Magnetic moments of Zn4InCrO7 (P63/mmc)

The starting structure is that of Zn4InGaO7 (P63/mmc), with Ga replaced by Cr.

Method
VASP relaxed the atoms and the lattice in PBE+U, with PBE PAW potentials (O, Cr_pv, Zn, In_d), a 520 eV cutoff, Gaussian smearing of 0.05 eV, U = 3.7 eV on Cr d and 8×8×1 k-points along the computed cell's own vectors. r2SCAN was run once at that geometry, with no U, from the same starting spins. Its potential for Cr has the 3p shell in the core. The spins are collinear and spin–orbit coupling is left out, so no moment has an orbital part. An atom's moment is the part within a sphere round it, so the atoms' moments needn't add up to the cell's. In a test, such moments on V to Ni lay typically 0.2 to 0.4 μB from measured ordered moments. In a test, a search of spin orders like the one below ended with antiparallel spins for three in four known antiferromagnets, and with parallel ones for seven in eight ferromagnets.

Computing times, on virtual CPUs of a shared Intel Xeon server
Method | k-points | Work | Runs | Total CPU time
PBE+U (VASP) | 8×8×1 | 1 cell of 26 atoms, relaxed | 5 | 5.4 h
r2SCAN (VASP) | 8×8×1 | 1 cell of 26 atoms, fixed geometry | 1 | 5.5 h
A total includes any relaxation, mostly from another method's geometry, and further runs for band edges, spin states, other properties or references, whose cells and meshes can differ.

In a metal, r2SCAN tends to overstate moments. The PBE+U formation energy is against the pure elements, each relaxed by the same method but with no U on Cr. It includes the fitted corrections of Wang et al. (2021) that the Materials Project uses: −0.687 eV for each O and −1.999 eV for each Cr. In a test on known compounds, such values lay typically 0.05 eV per atom from measured enthalpies, and over 0.18 in one case of ten. It doesn't show whether the crystal is stable against other compounds.

Results
Property | Method and value
Net spin moment of the 26-atom cell | PBE+U gives 6.00 μB, r2SCAN gives 6.00 μB
Formation energy | PBE+U gives −1.866 eV/atom
Volume | PBE+U gives 12.40 Å³ per atom

In PBE+U the state given has parallel spins, and no gap or one of under 0.1 eV. Its spins started with sizes of 4 μB on Cr. The crystal was first relaxed from a start with parallel spins, and one other pattern of signs was then tried at that geometry. The first state is the one given. The other had antiparallel spins that cancel, and lay within 1 meV per atom of Cr of it, above or below. So small a difference leaves the true order open. The relaxation kept the symmetry of the atoms and their starting spins. Any distortions of under 0.02 Å were then averaged out.

Structure
The crystal is hexagonal, P63/mmc (No. 194), with a = 3.337 Å, c = 33.435 Å. These and the sites are of the conventional cell, and the computed one has 26 atoms.

Element | Site | Position | Spin moment in PBE+U (μB) | Spin moment in r2SCAN (μB)
O | 4f | 2/3, 1/3, 0.0328 | 0.00 | 0.00
O | 4e | 0, 0, 0.1110 | 0.00 | 0.00
O | 4f | 2/3, 1/3, 0.1895 | −0.02 | 0.00
O | 2b | 0, 0, 1/4 | −0.13 | −0.06
Cr | 2d | 2/3, 1/3, 1/4 | 3.02 | 2.92
Zn | 4f | 2/3, 1/3, 0.0923 | 0.00 | 0.00
Zn | 4e | 0, 0, 0.1707 | 0.01 | 0.01
In | 2a | 0, 0, 0 | 0.00 | 0.00